Relaxed structures: KLiNb2O6

In KLiNb2O6, every K atom was replaced by Na, Rb or Cs. Each began in the structure of KLiNb2O6, and the atoms and the lattice relaxed within its symmetry.

RbLiNb2O6 (R3), held on the lattice of KLiNb2O6, relaxed in PBE (VASP):
{"group": "R3", "cell": {"a": 5.357, "c": 18.799}, "sites": [["Li", "3a", 0, 0, 0.5724], ["Nb", "3a", 0, 0, 0.1617], ["Nb", "3a", 0, 0, 0.8548], ["O", "9b", 0.008, 0.6081, 0.4505], ["O", "9b", 0.0285, 0.3346, 0.9007], ["Rb", "3a", 0, 0, 0.3575]]}
